Relaxed structures: TiO2

In strained TiO2, one O atom in 32 was replaced by N or F. All runs used one cell of 48 atoms, in which the atoms and the lattice normal to the strained plane relaxed.

N substituting for O in TiO2 (Pnnm), under -1.5% of biaxial strain in the (100) plane, 1 in 32, spin-polarized, relaxed in PBE:
48
Lattice="-4.5889 -5.8387 4.76 -4.5588 5.8387 -4.731 -4.5588 -5.8387 -4.731" pbc="T T T"
Ti -6.882 -2.917 -7.056
Ti -6.882 -0.002 -7.056
O -7.777 -1.46 -6.208
O -7.775 1.459 -6.203
O -10.071 -2.914 -5.611
O -5.487 -2.915 -5.635
O -5.487 -0.004 -5.635
O -5.489 2.916 -5.623
Ti -4.561 -1.46 -4.731
Ti -9.192 -4.381 -4.642
Ti -9.187 -1.46 -4.641
O -12.781 -5.835 -3.818
O -8.205 -5.843 -3.814
O -8.213 -2.917 -3.834
O -8.213 -0.002 -3.834
O -5.898 -7.298 -3.265
O -5.905 -4.333 -3.263
O -5.905 1.414 -3.263
O -10.505 -7.298 -3.236
O -10.498 -4.377 -3.233
O -5.932 -1.46 -3.227
Ti -6.779 -5.844 -2.407
Ti -6.816 -2.935 -2.377
Ti -6.816 0.015 -2.377
Ti -6.779 2.925 -2.407
Ti -2.323 -2.919 -2.325
Ti -2.323 0 -2.325
O -7.778 -4.365 -1.462
O -7.789 -1.46 -1.455
O -3.214 -1.46 -1.47
O -7.778 1.445 -1.462
O -3.216 1.46 -1.472
N -7.783 -7.298 -1.441
O -5.512 -5.844 -0.88
O -5.496 -2.919 -0.866
O -5.496 0 -0.866
O -0.93 0.004 -0.892
Ti -9.08 -10.219 -0.04
Ti -9.08 -4.378 -0.04
Ti -9.081 -1.46 -0.048
Ti -4.634 -4.377 0.089
Ti -4.64 -1.46 0.074
O -8.215 -8.757 0.919
O -8.215 -5.84 0.919
O -8.222 -2.923 0.913
O -3.646 -2.915 0.917
O -5.938 -7.298 1.504
O -5.939 -4.381 1.498

N substituting for O in TiO2 (Pnnm), under -1.5% of biaxial strain in the (100) plane, 1 in 32, spin-polarized, relaxed in r2SCAN:
48
Lattice="-4.5838 -5.8387 4.6652 -4.5638 5.8387 -4.6467 -4.5638 -5.8387 -4.6467" pbc="T T T"
Ti -6.868 -2.919 -6.954
Ti -6.868 -0.001 -6.954
O -7.77 -1.46 -6.073
O -7.769 1.459 -6.068
O -10.063 -2.914 -5.529
O -5.48 -2.917 -5.543
O -5.48 -0.003 -5.543
O -5.477 2.915 -5.537
Ti -9.166 -4.379 -4.608
Ti -9.157 -1.46 -4.605
Ti -4.591 -1.46 -4.621
O -12.8 -5.835 -3.737
O -8.226 -5.843 -3.732
O -8.236 -2.918 -3.747
O -8.236 -0.002 -3.747
O -10.522 -7.298 -3.197
O -5.916 -7.298 -3.23
O -10.518 -4.378 -3.196
O -5.924 -4.332 -3.224
O -5.957 -1.46 -3.187
O -5.924 1.413 -3.224
Ti -6.797 -5.836 -2.371
Ti -6.797 2.916 -2.371
Ti -6.845 -2.931 -2.324
Ti -2.302 -2.919 -2.304
Ti -6.845 0.012 -2.324
Ti -2.302 0 -2.304
N -7.777 -7.298 -1.407
O -7.765 -4.368 -1.425
O -7.776 -1.46 -1.415
O -3.202 -1.46 -1.42
O -7.765 1.449 -1.425
O -3.205 1.46 -1.421
O -5.5 -5.844 -0.883
O -5.486 -2.918 -0.87
O -5.486 -0.001 -0.87
O -0.913 0.004 -0.89
Ti -9.104 -10.213 -0.027
Ti -9.104 -4.384 -0.027
Ti -4.602 -4.379 0.038
Ti -9.106 -1.46 -0.028
Ti -4.604 -1.46 0.03
O -8.231 -8.756 0.914
O -8.231 -5.841 0.914
O -8.236 -2.923 0.909
O -3.662 -2.915 0.915
O -5.953 -7.298 1.456
O -5.954 -4.38 1.451

F substituting for O in TiO2 (Pnnm), under -1.5% of biaxial strain in the (100) plane, 1 in 32, relaxed in PBE:
48
Lattice="-4.5949 -5.8387 4.7699 -4.5528 5.8387 -4.7293 -4.5528 -5.8387 -4.7293" pbc="T T T"
Ti -6.843 -0.001 -7.095
Ti -6.824 2.92 -7.073
O -7.769 -1.46 -6.196
O -7.766 1.459 -6.192
O -10.068 -2.916 -5.613
O -5.469 -2.906 -5.619
O -5.469 -0.014 -5.619
O -5.475 2.915 -5.617
Ti -9.139 -4.375 -4.696
Ti -9.148 -1.46 -4.704
Ti -4.564 4.379 -4.704
Ti -4.672 -1.46 -4.588
O -12.774 -5.831 -3.805
O -8.187 -5.843 -3.808
O -8.2 -2.917 -3.808
O -8.2 -0.003 -3.808
O -10.491 -7.298 -3.224
O -5.911 -7.298 -3.236
O -10.487 -4.378 -3.223
O -5.906 -4.364 -3.248
O -5.93 -1.46 -3.217
O -5.906 1.445 -3.248
Ti -6.753 -5.757 -2.444
Ti -6.753 2.837 -2.444
Ti -2.29 2.92 -2.366
Ti -6.895 -2.909 -2.299
Ti -6.895 -0.01 -2.299
Ti -2.271 0 -2.343
O -7.776 -4.399 -1.465
O -3.216 -1.46 -1.464
O -7.776 1.48 -1.465
O -3.214 1.461 -1.463
F -7.796 -7.298 -1.444
O -7.803 -1.46 -1.436
O -5.515 -5.842 -0.884
O -5.514 -2.919 -0.869
O -5.514 0 -0.869
O -0.922 0.004 -0.888
Ti -9.089 -10.192 -0.027
Ti -9.089 -4.405 -0.027
Ti -4.587 -4.383 0.033
Ti -4.583 -1.46 0.037
O -8.221 -8.751 0.92
O -8.221 -5.846 0.92
O -8.222 -2.927 0.924
O -3.634 -2.915 0.921
O -5.938 -7.298 1.508
O -5.934 -4.38 1.506

F substituting for O in TiO2 (Pnnm), under -1.5% of biaxial strain in the (100) plane, 1 in 32, relaxed in r2SCAN:
48
Lattice="-4.5925 -5.8387 4.6799 -4.5552 5.8387 -4.6447 -4.5552 -5.8387 -4.6447" pbc="T T T"
Ti -6.843 0 -6.969
Ti -6.83 2.92 -6.955
O -7.758 -1.46 -6.067
O -7.757 1.459 -6.064
O -10.059 -2.915 -5.529
O -5.455 -2.905 -5.538
O -5.455 -0.014 -5.538
O -5.464 2.913 -5.532
Ti -9.137 -4.378 -4.62
Ti -9.143 -1.46 -4.625
Ti -4.568 4.379 -4.627
Ti -4.671 -1.46 -4.519
O -12.792 -5.831 -3.724
O -8.206 -5.844 -3.721
O -8.217 -2.918 -3.726
O -8.217 -0.002 -3.726
O -10.51 -7.298 -3.187
O -5.932 -7.298 -3.196
O -10.505 -4.379 -3.184
O -5.922 -4.363 -3.209
O -5.948 -1.46 -3.18
O -5.922 1.443 -3.209
Ti -6.756 -5.758 -2.399
Ti -6.756 2.838 -2.399
Ti -6.895 -2.91 -2.261
Ti -6.895 -0.009 -2.261
Ti -2.275 -0.001 -2.31
Ti -2.288 2.92 -2.324
F -7.781 -7.298 -1.401
O -7.76 -4.398 -1.423
O -7.788 -1.46 -1.394
O -3.202 -1.46 -1.421
O -7.76 1.479 -1.423
O -3.202 1.46 -1.42
O -5.503 -5.843 -0.884
O -5.499 -2.919 -0.872
O -5.499 0 -0.872
O -0.909 0.006 -0.887
Ti -9.096 -10.197 -0.022
Ti -9.096 -4.399 -0.022
Ti -4.581 -4.38 0.025
Ti -4.579 -1.46 0.031
O -8.233 -8.747 0.914
O -8.233 -5.85 0.914
O -8.237 -2.927 0.921
O -3.651 -2.914 0.923
O -5.949 -7.298 1.465
O -5.949 -4.379 1.46
